Relaxed structures from a DFT study of Ga on C's site in C (Fd-3m)

They can include metastable forms and reference structures, such as a clean host or a free molecule. Learned potentials proposed many of the starting structures, and made any amorphous part.

A periodic cell (C127Ga, charge -1), relaxed in r2SCAN:
128
Lattice="7.1195 -7.1195 0 7.1195 0 7.1195 0 -7.1195 7.1195" pbc="T T T"
C 4.873 -3.982 1.329
C 3.136 -2.246 1.329
C 6.539 -5.649 1.469
C 1.471 -0.58 1.47
C 3.996 -4.892 2.226
C 2.225 -3.121 2.226
C 7.587 -8.484 2.255
C 5.752 -6.65 2.255
C 6.677 -7.561 3.117
C 4.874 -5.789 3.135
C 8.453 -5.786 3.118
C 3.113 -4.006 3.113
C 6.68 -3.983 3.135
C 1.33 -2.245 3.135
C 4.896 -2.223 3.113
C 3.136 -0.439 3.135
C 7.568 -10.234 4.004
C 5.785 -8.453 4.004
C 9.345 -8.456 4.011
C 4.003 -6.67 4.004
C 7.563 -6.674 4.006
C 2.225 -4.892 3.997
C 5.781 -4.892 4.011
C 4.003 -3.114 4.004
C 6.676 -9.344 4.894
C 4.896 -7.564 4.894
C 8.455 -7.564 4.896
C 3.136 -5.789 4.873
C 6.675 -5.784 4.896
C 10.235 -5.784 4.894
C 1.33 -3.983 4.873
C 4.896 -4.006 4.895
C 8.455 -4.005 4.894
C 3.113 -2.223 4.895
C 6.68 -2.246 4.872
C 4.873 -0.439 4.872
C 7.587 -11.983 5.753
C 5.785 -10.234 5.785
C 9.345 -10.227 5.782
C 4.004 -8.452 5.785
C 7.563 -8.453 5.785
C 11.115 -8.456 5.781
C 5.784 -6.674 5.784
C 9.342 -6.674 5.785
C 2.255 -6.65 5.752
C 4.01 -4.892 5.782
C 7.563 -4.895 5.785
C 5.78 -3.122 5.782
C 1.471 -5.648 6.537
C 6.539 -0.58 6.538
C 6.678 -11.121 6.676
C 4.896 -9.343 6.674
C 8.455 -9.341 6.674
C 3.119 -7.562 6.676
C 6.675 -7.564 6.674
C 10.232 -7.564 6.674
C 4.897 -5.784 6.674
C 8.455 -5.784 6.674
C 12.011 -5.787 6.676
C 3.136 -3.983 6.679
C 6.675 -4.007 6.674
C 10.234 -4.005 6.674
C 4.873 -2.246 6.679
C 8.453 -2.228 6.676
C 9.375 -11.981 7.539
C 12.87 -8.486 7.54
Ga 7.564 -13.793 7.563
C 5.75 -11.981 7.587
C 4.003 -10.234 7.567
C 7.563 -10.231 7.564
C 11.123 -10.233 7.559
C 2.256 -8.486 7.588
C 5.784 -8.453 7.564
C 9.342 -8.453 7.564
C 4.006 -6.674 7.564
C 7.563 -6.674 7.564
C 11.121 -6.674 7.564
C 5.784 -4.895 7.563
C 9.342 -4.895 7.564
C 7.563 -3.116 7.563
C 8.452 -11.12 8.451
C 6.675 -9.341 8.454
C 10.234 -9.343 8.453
C 4.897 -7.564 8.454
C 8.455 -7.564 8.453
C 12.011 -7.562 8.451
C 3.119 -5.786 8.451
C 6.675 -5.784 8.453
C 10.232 -5.784 8.454
C 4.896 -4.004 8.453
C 8.455 -4.007 8.453
C 6.677 -2.227 8.451
C 11.124 -12.015 9.342
C 5.781 -10.226 9.346
C 9.342 -10.233 9.342
C 12.905 -10.234 9.342
C 4.01 -8.456 9.346
C 7.563 -8.453 9.343
C 11.123 -8.452 9.342
C 5.784 -6.674 9.342
C 9.342 -6.674 9.343
C 7.563 -4.895 9.342
C 9.375 -13.818 9.376
C 7.539 -11.98 9.377
C 10.234 -11.124 10.232
C 8.455 -9.343 10.233
C 12.016 -9.343 10.232
C 6.675 -7.564 10.231
C 10.235 -7.564 10.233
C 4.896 -5.784 10.233
C 8.454 -5.784 10.231
C 6.676 -4.005 10.233
C 11.123 -13.798 11.124
C 9.342 -12.015 11.124
C 12.905 -12.015 11.123
C 7.56 -10.234 11.123
C 11.123 -10.234 11.123
C 5.781 -8.456 11.116
C 9.342 -8.452 11.123
C 7.563 -6.674 11.121
C 12.016 -11.125 12.014
C 10.234 -9.343 12.014
C 8.452 -7.562 12.009
C 6.677 -5.787 12.01
C 12.871 -13.817 12.871
C 11.123 -12.015 12.905
C 9.342 -10.234 12.904
C 7.539 -8.487 12.87

A periodic cell (C127Ga, charge +1), relaxed in r2SCAN:
128
Lattice="7.1195 -7.1195 0 7.1195 0 7.1195 0 -7.1195 7.1195" pbc="T T T"
C 4.867 -3.976 1.341
C 3.141 -2.242 1.339
C 6.497 -5.647 1.475
C 1.471 -0.584 1.485
C 4.001 -4.888 2.231
C 2.232 -3.118 2.232
C 7.593 -8.488 2.268
C 5.758 -6.66 2.256
C 6.681 -7.562 3.126
C 4.867 -5.779 3.143
C 8.46 -5.791 3.123
C 3.112 -4.001 3.118
C 6.662 -3.987 3.133
C 1.333 -2.245 3.143
C 4.896 -2.221 3.118
C 3.142 -0.442 3.142
C 7.573 -10.231 4.008
C 5.789 -8.451 4.01
C 9.352 -8.454 4.016
C 4.01 -6.671 4.006
C 7.569 -6.673 4.011
C 2.233 -4.887 4.001
C 5.788 -4.893 4.014
C 4.012 -3.111 4.008
C 6.678 -9.34 4.899
C 4.9 -7.56 4.899
C 8.457 -7.562 4.902
C 3.142 -5.781 4.875
C 6.679 -5.781 4.901
C 10.233 -5.781 4.898
C 1.333 -3.977 4.874
C 4.896 -4.002 4.898
C 8.458 -4.002 4.9
C 3.112 -2.222 4.898
C 6.661 -2.235 4.883
C 4.867 -0.444 4.874
C 7.593 -11.973 5.749
C 5.789 -10.23 5.788
C 9.351 -10.223 5.785
C 7.568 -8.45 5.789
C 11.121 -8.453 5.786
C 4.013 -8.45 5.789
C 5.791 -6.672 5.789
C 9.346 -6.671 5.789
C 2.273 -6.645 5.752
C 4.021 -4.888 5.785
C 7.568 -4.891 5.789
C 5.788 -3.115 5.79
C 1.471 -5.639 6.53
C 6.499 -0.576 6.54
C 6.681 -11.115 6.677
C 4.9 -9.34 6.678
C 8.457 -9.338 6.677
C 3.127 -7.557 6.681
C 6.679 -7.56 6.679
C 10.229 -7.561 6.678
C 4.904 -5.78 6.678
C 8.456 -5.781 6.678
C 11.997 -5.781 6.678
C 3.14 -3.981 6.677
C 6.679 -4.002 6.679
C 10.233 -4 6.679
C 4.867 -2.245 6.675
C 8.46 -2.223 6.689
C 9.391 -11.976 7.545
Ga 7.602 -13.788 7.57
C 5.758 -11.985 7.578
C 4.01 -10.233 7.567
C 7.569 -10.229 7.566
C 11.13 -10.228 7.57
C 2.272 -8.485 7.592
C 5.791 -8.45 7.567
C 9.346 -8.45 7.568
C 12.88 -8.474 7.56
C 4.018 -6.671 7.568
C 7.569 -6.67 7.568
C 11.12 -6.67 7.568
C 5.791 -4.89 7.568
C 9.345 -4.891 7.568
C 7.569 -3.113 7.571
C 8.459 -11.118 8.448
C 6.679 -9.339 8.457
C 10.233 -9.341 8.457
C 4.904 -7.561 8.459
C 8.456 -7.561 8.458
C 11.997 -7.56 8.458
C 3.127 -5.785 8.455
C 6.678 -5.781 8.458
C 10.228 -5.78 8.459
C 4.9 -4.002 8.458
C 8.457 -4.003 8.46
C 6.682 -2.227 8.459
C 11.131 -12.011 9.347
C 5.789 -10.226 9.346
C 9.348 -10.232 9.347
C 12.908 -10.231 9.348
C 11.123 -8.452 9.349
C 7.568 -8.45 9.347
C 5.791 -6.67 9.348
C 9.345 -6.671 9.347
C 7.568 -4.891 9.347
C 9.392 -13.815 9.385
C 7.575 -12.007 9.353
C 4.021 -8.454 9.351
C 10.237 -11.122 10.236
C 8.458 -9.34 10.236
C 12.017 -9.34 10.238
C 6.679 -7.56 10.236
C 10.233 -7.56 10.238
C 4.9 -5.781 10.237
C 8.457 -5.779 10.234
C 6.678 -4.001 10.237
C 11.13 -13.79 11.13
C 9.348 -12.011 11.127
C 12.908 -12.01 11.127
C 7.58 -10.23 11.128
C 11.128 -10.23 11.128
C 5.788 -8.449 11.123
C 9.348 -8.449 11.129
C 7.569 -6.668 11.124
C 12.017 -11.12 12.018
C 10.237 -9.338 12.02
C 8.46 -7.55 12.013
C 6.681 -5.78 12.01
C 12.879 -13.799 12.881
C 11.123 -12.009 12.906
C 9.348 -10.229 12.908
C 7.576 -8.452 12.905

A periodic cell (C127Ga, charge +1, atomic moments summing to 1.7 μB), relaxed in r2SCAN:
128
Lattice="7.1195 -7.1195 0 7.1195 0 7.1195 0 -7.1195 7.1195" pbc="T T T"
C 4.873 -3.981 1.339
C 3.135 -2.247 1.339
C 6.521 -5.635 1.485
C 1.46 -0.599 1.492
C 3.999 -4.893 2.225
C 2.226 -3.124 2.227
C 7.581 -8.495 2.266
C 5.761 -6.667 2.252
C 6.678 -7.566 3.127
C 4.873 -5.78 3.138
C 8.454 -5.789 3.125
C 3.115 -4.005 3.113
C 6.667 -3.982 3.137
C 1.335 -2.252 3.142
C 4.895 -2.223 3.113
C 3.136 -0.449 3.138
C 7.565 -10.234 4.004
C 5.783 -8.455 4.008
C 9.346 -8.457 4.014
C 4.005 -6.675 4.003
C 7.563 -6.675 4.011
C 2.226 -4.891 3.994
C 5.783 -4.893 4.012
C 4.006 -3.114 4.004
C 6.675 -9.343 4.895
C 4.894 -7.564 4.896
C 8.455 -7.565 4.9
C 3.136 -5.78 4.869
C 6.674 -5.785 4.9
C 10.234 -5.785 4.896
C 1.335 -3.977 4.865
C 4.895 -4.005 4.895
C 8.455 -4.006 4.896
C 3.115 -2.224 4.895
C 6.667 -2.246 4.871
C 4.872 -0.448 4.87
C 7.581 -11.972 5.742
C 2.252 -6.656 5.75
C 5.783 -10.231 5.783
C 9.345 -10.224 5.781
C 4.002 -8.453 5.785
C 7.563 -8.453 5.785
C 11.119 -8.455 5.783
C 5.783 -6.675 5.786
C 9.343 -6.674 5.786
C 4.011 -4.892 5.781
C 7.564 -4.896 5.786
C 5.784 -3.122 5.783
C 1.46 -5.63 6.516
C 6.521 -0.593 6.522
C 6.678 -11.112 6.671
C 4.895 -9.342 6.673
C 8.454 -9.339 6.673
C 3.117 -7.56 6.677
C 6.674 -7.563 6.675
C 10.231 -7.564 6.674
C 4.897 -5.784 6.674
C 8.454 -5.785 6.675
C 12.006 -5.786 6.675
C 3.135 -3.982 6.669
C 6.674 -4.009 6.675
C 10.233 -4.006 6.674
C 4.873 -2.248 6.669
C 8.453 -2.234 6.678
C 9.371 -11.981 7.547
Ga 7.585 -13.794 7.564
C 5.762 -11.988 7.57
C 4.005 -10.235 7.562
C 7.563 -10.227 7.562
C 11.124 -10.233 7.566
C 2.251 -8.486 7.58
C 5.783 -8.452 7.563
C 9.343 -8.452 7.564
C 12.882 -8.48 7.557
C 4.006 -6.674 7.564
C 7.563 -6.674 7.564
C 11.121 -6.674 7.563
C 5.784 -4.896 7.564
C 9.343 -4.896 7.563
C 7.563 -3.121 7.565
C 8.453 -11.114 8.449
C 3.117 -5.788 8.45
C 6.675 -9.339 8.452
C 10.233 -9.342 8.453
C 4.896 -7.564 8.453
C 8.454 -7.563 8.452
C 12.006 -7.562 8.452
C 6.674 -5.785 8.453
C 10.231 -5.784 8.453
C 4.894 -4.006 8.453
C 8.455 -4.009 8.454
C 6.678 -2.236 8.456
C 11.122 -12.015 9.342
C 5.784 -10.226 9.344
C 9.344 -10.232 9.343
C 12.902 -10.237 9.344
C 4.011 -8.456 9.346
C 7.564 -8.452 9.341
C 11.122 -8.454 9.344
C 5.784 -6.673 9.341
C 9.343 -6.674 9.341
C 7.563 -4.896 9.342
C 9.372 -13.812 9.377
C 7.559 -11.988 9.37
C 10.233 -11.125 10.233
C 8.455 -9.342 10.231
C 12.014 -9.344 10.233
C 6.675 -7.563 10.227
C 10.234 -7.563 10.231
C 4.894 -5.784 10.231
C 8.455 -5.783 10.227
C 6.675 -4.005 10.232
C 11.124 -13.793 11.124
C 9.344 -12.014 11.126
C 12.902 -12.013 11.119
C 7.571 -10.234 11.123
C 11.123 -10.234 11.123
C 5.783 -8.455 11.115
C 9.344 -8.453 11.121
C 7.563 -6.673 11.116
C 12.014 -11.124 12.013
C 10.233 -9.343 12.014
C 8.453 -7.559 12.002
C 6.678 -5.782 12
C 12.881 -13.801 12.875
C 11.122 -12.013 12.903
C 9.344 -10.236 12.903
C 7.559 -8.48 12.876

A periodic cell (C127Ga, charge +3), relaxed in r2SCAN:
128
Lattice="7.1195 -7.1195 0 7.1195 0 7.1195 0 -7.1195 7.1195" pbc="T T T"
C 3.131 -2.248 1.349
C 4.87 -3.978 1.351
C 6.522 -5.626 1.497
C 1.456 -0.611 1.506
C 5.777 -6.672 2.246
C 4.006 -4.895 2.224
C 2.228 -3.125 2.227
C 7.579 -8.497 2.268
C 6.676 -7.566 3.135
C 4.87 -5.771 3.142
C 8.451 -5.787 3.133
C 3.113 -4.005 3.114
C 6.656 -3.978 3.142
C 1.337 -2.257 3.148
C 4.891 -2.223 3.114
C 3.133 -0.456 3.142
C 7.563 -10.234 4.005
C 5.784 -8.456 4.01
C 9.348 -8.457 4.016
C 4.009 -6.679 4.003
C 7.566 -6.676 4.015
C 2.228 -4.892 3.994
C 5.787 -4.893 4.013
C 4.01 -3.115 4.005
C 6.672 -9.342 4.898
C 4.892 -7.564 4.898
C 8.453 -7.565 4.904
C 3.133 -5.773 4.867
C 6.673 -5.786 4.904
C 10.233 -5.785 4.899
C 1.336 -3.972 4.861
C 4.89 -4.006 4.896
C 8.453 -4.007 4.898
C 6.656 -2.252 4.867
C 3.113 -2.225 4.896
C 4.87 -0.459 4.868
C 7.579 -11.971 5.741
C 5.784 -10.23 5.783
C 9.347 -10.224 5.783
C 4.004 -8.453 5.785
C 7.565 -8.452 5.787
C 11.125 -8.454 5.785
C 2.248 -6.662 5.753
C 5.785 -6.675 5.787
C 9.347 -6.674 5.788
C 4.012 -4.893 5.783
C 7.566 -4.897 5.787
C 5.787 -3.123 5.783
C 1.456 -5.618 6.504
C 6.522 -0.604 6.513
C 6.677 -11.107 6.672
C 4.892 -9.34 6.675
C 8.453 -9.336 6.674
C 3.113 -7.559 6.678
C 6.671 -7.563 6.677
C 10.23 -7.564 6.676
C 4.894 -5.785 6.676
C 8.452 -5.786 6.677
C 12.006 -5.787 6.677
C 3.131 -3.981 6.661
C 6.673 -4.012 6.676
C 10.233 -4.007 6.676
C 4.87 -2.252 6.659
C 8.45 -2.24 6.677
Ga 7.589 -13.794 7.564
C 5.778 -11.995 7.564
C 9.365 -11.985 7.557
C 4.009 -10.236 7.557
C 7.566 -10.225 7.564
C 11.128 -10.232 7.572
C 2.245 -8.483 7.572
C 5.785 -8.452 7.564
C 9.347 -8.452 7.565
C 12.898 -8.473 7.564
C 4.006 -6.674 7.564
C 7.566 -6.674 7.565
C 11.128 -6.674 7.564
C 5.785 -4.897 7.565
C 9.347 -4.897 7.564
C 7.565 -3.123 7.565
C 8.45 -11.109 8.452
C 6.673 -9.336 8.453
C 10.233 -9.341 8.454
C 4.893 -7.563 8.453
C 8.452 -7.563 8.452
C 12.006 -7.561 8.452
C 3.113 -5.789 8.451
C 6.671 -5.786 8.453
C 10.23 -5.785 8.453
C 4.893 -4.008 8.454
C 8.453 -4.012 8.455
C 6.677 -2.242 8.457
C 11.124 -12.015 9.344
C 5.788 -10.226 9.345
C 9.348 -10.23 9.345
C 12.904 -10.238 9.347
C 4.012 -8.456 9.346
C 7.566 -8.452 9.342
C 11.127 -8.454 9.345
C 5.785 -6.674 9.341
C 9.347 -6.675 9.341
C 7.565 -4.896 9.341
C 9.367 -13.806 9.376
C 7.568 -11.989 9.371
C 10.231 -11.125 10.234
C 8.454 -9.341 10.231
C 12.013 -9.344 10.235
C 6.673 -7.563 10.225
C 10.233 -7.564 10.23
C 4.892 -5.785 10.231
C 8.453 -5.784 10.225
C 6.672 -4.007 10.232
C 11.128 -13.789 11.126
C 9.348 -12.013 11.129
C 12.903 -12.012 11.119
C 7.579 -10.234 11.124
C 11.125 -10.234 11.124
C 5.787 -8.456 11.116
C 9.348 -8.454 11.12
C 7.566 -6.673 11.114
C 12.013 -11.124 12.014
C 10.231 -9.343 12.014
C 8.45 -7.561 11.997
C 6.676 -5.782 11.995
C 12.896 -13.796 12.883
C 11.127 -12.013 12.903
C 9.348 -10.238 12.903
C 7.568 -8.48 12.878

A periodic cell (C127Ga, charge +3, atomic moments summing to 1.6 μB), relaxed in r2SCAN:
128
Lattice="7.1195 -7.1195 0 7.1195 0 7.1195 0 -7.1195 7.1195" pbc="T T T"
C 4.865 -3.98 1.347
C 3.134 -2.249 1.346
C 6.52 -5.634 1.492
C 1.49 -0.602 1.498
C 3.998 -4.892 2.227
C 2.227 -3.121 2.226
C 7.575 -8.48 2.253
C 5.76 -6.664 2.255
C 6.675 -7.561 3.128
C 4.864 -5.774 3.142
C 8.452 -5.785 3.129
C 3.107 -4.004 3.114
C 6.655 -3.981 3.139
C 1.336 -2.25 3.141
C 4.889 -2.224 3.113
C 3.134 -0.455 3.139
C 7.565 -10.234 4.004
C 5.786 -8.455 4.007
C 9.346 -8.455 4.011
C 4.005 -6.679 4.004
C 7.566 -6.673 4.012
C 2.226 -4.893 3.996
C 5.785 -4.893 4.013
C 4.006 -3.114 4.004
C 6.671 -9.342 4.896
C 4.894 -7.564 4.896
C 8.451 -7.563 4.901
C 3.134 -5.774 4.869
C 6.673 -5.784 4.901
C 10.23 -5.784 4.896
C 1.336 -3.978 4.867
C 4.889 -4.004 4.894
C 8.453 -4.006 4.896
C 3.107 -2.224 4.894
C 6.655 -2.248 4.869
C 4.864 -0.454 4.866
C 7.575 -11.988 5.754
C 5.786 -10.233 5.783
C 9.346 -10.227 5.781
C 4.01 -8.456 5.783
C 7.566 -8.453 5.785
C 11.118 -8.456 5.781
C 2.255 -6.672 5.755
C 5.787 -6.675 5.786
C 9.345 -6.673 5.786
C 4.013 -4.893 5.783
C 7.566 -4.894 5.786
C 5.785 -3.122 5.782
C 1.49 -5.627 6.51
C 6.52 -0.594 6.516
C 6.675 -11.113 6.677
C 4.895 -9.343 6.674
C 8.45 -9.338 6.675
C 3.124 -7.562 6.675
C 6.672 -7.563 6.675
C 10.224 -7.564 6.674
C 4.897 -5.784 6.674
C 8.45 -5.785 6.675
C 11.999 -5.787 6.676
C 3.134 -3.98 6.661
C 6.673 -4.009 6.674
C 10.23 -4.007 6.673
C 4.865 -2.248 6.661
C 8.451 -2.236 6.675
Ga 7.567 -13.794 7.563
C 5.764 -11.989 7.571
C 9.373 -11.989 7.561
C 4.006 -10.235 7.558
C 7.567 -10.229 7.563
C 11.125 -10.233 7.569
C 2.254 -8.479 7.566
C 5.788 -8.454 7.563
C 9.345 -8.453 7.564
C 12.883 -8.478 7.556
C 4.013 -6.674 7.564
C 7.566 -6.674 7.564
C 11.121 -6.674 7.564
C 5.788 -4.894 7.564
C 9.345 -4.895 7.563
C 7.567 -3.119 7.564
C 8.451 -11.112 8.453
C 6.673 -9.339 8.453
C 10.23 -9.341 8.454
C 4.897 -7.564 8.453
C 8.45 -7.563 8.452
C 12 -7.56 8.451
C 3.124 -5.786 8.452
C 6.672 -5.785 8.452
C 10.225 -5.784 8.453
C 4.895 -4.005 8.453
C 8.451 -4.01 8.452
C 6.675 -2.235 8.45
C 11.129 -12.012 9.344
C 5.785 -10.226 9.345
C 9.348 -10.231 9.345
C 12.905 -10.235 9.344
C 4.013 -8.455 9.345
C 7.566 -8.454 9.341
C 11.124 -8.454 9.344
C 5.787 -6.674 9.341
C 9.345 -6.675 9.341
C 7.566 -4.895 9.342
C 9.375 -13.796 9.372
C 7.567 -11.989 9.371
C 10.232 -11.124 10.233
C 8.453 -9.342 10.231
C 12.012 -9.343 10.233
C 6.672 -7.564 10.226
C 10.23 -7.564 10.231
C 4.894 -5.784 10.231
C 8.451 -5.785 10.226
C 6.671 -4.006 10.231
C 11.125 -13.788 11.123
C 9.348 -12.012 11.128
C 12.905 -12.012 11.12
C 7.578 -10.234 11.123
C 11.127 -10.234 11.123
C 5.785 -8.455 11.114
C 9.348 -8.456 11.119
C 7.566 -6.675 11.115
C 12.012 -11.125 12.013
C 10.232 -9.343 12.014
C 8.452 -7.563 11.998
C 6.675 -5.787 11.999
C 12.88 -13.803 12.873
C 11.124 -12.013 12.903
C 9.348 -10.236 12.902
C 7.567 -8.479 12.876

A periodic cell (C127Ga, atomic moments summing to 0.8 μB), relaxed in r2SCAN:
128
Lattice="7.1195 -7.1195 0 7.1195 0 7.1195 0 -7.1195 7.1195" pbc="T T T"
C 4.867 -3.98 1.332
C 3.137 -2.244 1.332
C 6.508 -5.649 1.469
C 1.469 -0.584 1.477
C 3.994 -4.891 2.225
C 2.225 -3.12 2.226
C 7.587 -8.488 2.26
C 5.749 -6.66 2.253
C 6.677 -7.563 3.119
C 4.868 -5.785 3.136
C 8.455 -5.79 3.117
C 3.111 -4.004 3.113
C 6.667 -3.987 3.13
C 1.33 -2.246 3.137
C 4.894 -2.223 3.113
C 3.137 -0.442 3.136
C 7.567 -10.232 4.003
C 5.783 -8.452 4.004
C 9.345 -8.455 4.011
C 4.003 -6.671 4.002
C 7.562 -6.674 4.006
C 2.225 -4.89 3.995
C 5.781 -4.894 4.009
C 4.004 -3.113 4.003
C 6.674 -9.343 4.893
C 4.895 -7.563 4.894
C 8.453 -7.563 4.896
C 3.137 -5.784 4.871
C 6.674 -5.784 4.896
C 10.231 -5.783 4.893
C 1.33 -3.98 4.87
C 4.894 -4.004 4.894
C 8.454 -4.003 4.894
C 3.111 -2.223 4.894
C 6.668 -2.239 4.877
C 4.867 -0.441 4.87
C 7.586 -11.977 5.747
C 2.262 -6.648 5.748
C 5.783 -10.232 5.783
C 9.345 -10.225 5.78
C 4.004 -8.451 5.784
C 7.562 -8.452 5.784
C 11.113 -8.454 5.781
C 5.784 -6.673 5.784
C 9.34 -6.673 5.783
C 4.013 -4.89 5.78
C 7.562 -4.894 5.784
C 5.781 -3.119 5.783
C 1.469 -5.641 6.53
C 6.507 -0.576 6.538
C 6.677 -11.118 6.672
C 4.895 -9.342 6.673
C 8.453 -9.34 6.672
C 3.121 -7.56 6.676
C 6.674 -7.563 6.673
C 10.227 -7.563 6.673
C 4.898 -5.782 6.673
C 8.452 -5.783 6.673
C 11.999 -5.783 6.673
C 3.137 -3.982 6.674
C 6.674 -4.005 6.673
C 10.231 -4.003 6.673
C 4.868 -2.246 6.674
C 8.454 -2.226 6.681
C 9.381 -11.978 7.538
C 12.868 -8.481 7.549
Ga 7.587 -13.793 7.562
C 5.749 -11.984 7.575
C 4.003 -10.234 7.564
C 7.562 -10.231 7.561
C 11.123 -10.231 7.561
C 2.262 -8.487 7.587
C 5.784 -8.452 7.562
C 9.34 -8.452 7.563
C 4.009 -6.673 7.563
C 7.562 -6.673 7.563
C 11.115 -6.673 7.563
C 5.784 -4.893 7.563
C 9.34 -4.893 7.563
C 7.562 -3.115 7.564
C 8.454 -11.12 8.445
C 6.674 -9.341 8.452
C 10.231 -9.343 8.453
C 4.898 -7.563 8.453
C 8.452 -7.563 8.453
C 11.999 -7.562 8.452
C 3.121 -5.786 8.45
C 6.674 -5.783 8.453
C 10.227 -5.783 8.453
C 4.895 -4.003 8.453
C 8.453 -4.005 8.454
C 6.677 -2.228 8.453
C 11.124 -12.013 9.342
C 5.781 -10.227 9.342
C 9.341 -10.233 9.341
C 12.903 -10.233 9.342
C 4.013 -8.455 9.346
C 7.562 -8.452 9.342
C 11.118 -8.453 9.343
C 5.784 -6.672 9.342
C 9.34 -6.673 9.342
C 7.562 -4.893 9.342
C 9.382 -13.817 9.378
C 7.557 -11.997 9.359
C 10.232 -11.124 10.231
C 8.454 -9.342 10.232
C 12.013 -9.342 10.232
C 6.674 -7.562 10.23
C 10.231 -7.562 10.233
C 4.895 -5.783 10.232
C 8.453 -5.782 10.23
C 6.674 -4.003 10.232
C 11.123 -13.794 11.124
C 9.341 -12.014 11.122
C 12.903 -12.013 11.121
C 7.567 -10.233 11.122
C 11.121 -10.233 11.122
C 5.781 -8.452 11.116
C 9.341 -8.451 11.123
C 7.562 -6.671 11.12
C 12.013 -11.123 12.013
C 10.233 -9.341 12.014
C 8.454 -7.555 12.009
C 6.677 -5.783 12.007
C 12.868 -13.806 12.872
C 11.118 -12.012 12.902
C 9.341 -10.232 12.904
C 7.556 -8.468 12.886

A periodic cell (C127Ga, charge +2, atomic moments summing to 2.5 μB), relaxed in r2SCAN:
128
Lattice="7.1195 -7.1195 0 7.1195 0 7.1195 0 -7.1195 7.1195" pbc="T T T"
C 4.875 -3.979 1.347
C 3.141 -2.246 1.349
C 6.533 -5.63 1.496
C 1.496 -0.597 1.499
C 4 -4.889 2.231
C 2.229 -3.118 2.231
C 7.577 -8.476 2.256
C 5.76 -6.661 2.261
C 6.681 -7.558 3.132
C 4.873 -5.774 3.144
C 8.456 -5.781 3.133
C 3.117 -4.001 3.118
C 6.669 -3.976 3.145
C 1.343 -2.246 3.144
C 4.897 -2.221 3.118
C 3.14 -0.451 3.143
C 7.567 -10.23 4.008
C 5.788 -8.452 4.011
C 9.348 -8.452 4.016
C 4.007 -6.675 4.009
C 7.568 -6.67 4.016
C 2.229 -4.89 4.001
C 5.786 -4.889 4.018
C 4.008 -3.111 4.008
C 6.678 -9.339 4.9
C 4.9 -7.56 4.901
C 8.457 -7.56 4.905
C 3.14 -5.771 4.874
C 6.678 -5.78 4.905
C 10.236 -5.781 4.901
C 1.343 -3.976 4.873
C 4.897 -4.001 4.899
C 8.459 -4.003 4.901
C 3.116 -2.221 4.898
C 6.668 -2.246 4.872
C 4.873 -0.448 4.873
C 7.576 -11.985 5.761
C 5.788 -10.229 5.787
C 9.348 -10.224 5.786
C 4.011 -8.452 5.787
C 11.119 -8.452 5.786
C 7.568 -8.45 5.79
C 2.255 -6.668 5.761
C 5.79 -6.671 5.79
C 9.347 -6.67 5.79
C 4.015 -4.89 5.787
C 7.569 -4.891 5.791
C 5.786 -3.119 5.787
C 1.496 -5.625 6.518
C 6.533 -0.592 6.521
C 6.68 -11.11 6.681
C 4.9 -9.339 6.678
C 8.457 -9.335 6.679
C 3.129 -7.559 6.68
C 6.679 -7.56 6.68
C 10.233 -7.56 6.679
C 4.903 -5.781 6.679
C 8.457 -5.782 6.679
C 12.008 -5.784 6.68
C 3.141 -3.976 6.667
C 6.678 -4.006 6.679
C 10.237 -4.004 6.678
C 4.875 -2.243 6.67
C 8.455 -2.233 6.679
Ga 7.562 -13.79 7.568
C 5.762 -11.983 7.576
C 9.373 -11.986 7.564
C 4.007 -10.23 7.564
C 7.568 -10.225 7.568
C 11.127 -10.23 7.573
C 2.254 -8.475 7.572
C 12.882 -8.478 7.56
C 5.79 -8.45 7.567
C 9.347 -8.45 7.568
C 4.015 -6.671 7.568
C 7.569 -6.671 7.568
C 11.123 -6.671 7.568
C 5.79 -4.891 7.569
C 9.347 -4.892 7.568
C 7.568 -3.116 7.568
C 8.455 -11.108 8.458
C 6.678 -9.335 8.458
C 10.237 -9.338 8.458
C 4.903 -7.561 8.457
C 8.457 -7.56 8.457
C 12.008 -7.557 8.456
C 3.129 -5.783 8.456
C 6.678 -5.782 8.457
C 10.233 -5.781 8.457
C 4.9 -4.002 8.458
C 8.457 -4.006 8.457
C 6.681 -2.232 8.456
C 11.13 -12.009 9.349
C 5.786 -10.222 9.35
C 9.35 -10.228 9.349
C 12.908 -10.232 9.349
C 4.015 -8.451 9.349
C 11.127 -8.451 9.349
C 7.569 -8.45 9.346
C 5.789 -6.67 9.346
C 9.347 -6.671 9.346
C 7.568 -4.892 9.346
C 9.374 -13.793 9.376
C 7.561 -11.977 9.383
C 10.238 -11.12 10.238
C 8.459 -9.338 10.235
C 12.019 -9.34 10.238
C 6.678 -7.561 10.231
C 10.236 -7.56 10.236
C 4.9 -5.781 10.235
C 8.457 -5.781 10.232
C 6.678 -4.002 10.236
C 11.126 -13.786 11.127
C 9.35 -12.008 11.132
C 12.907 -12.009 11.125
C 7.575 -10.23 11.128
C 11.129 -10.23 11.128
C 5.786 -8.452 11.118
C 9.35 -8.452 11.124
C 7.567 -6.672 11.12
C 12.019 -11.121 12.018
C 10.238 -9.34 12.018
C 8.456 -7.56 12.003
C 6.68 -5.783 12.005
C 12.879 -13.8 12.876
C 11.127 -12.01 12.907
C 9.35 -10.233 12.907
C 7.561 -8.484 12.873
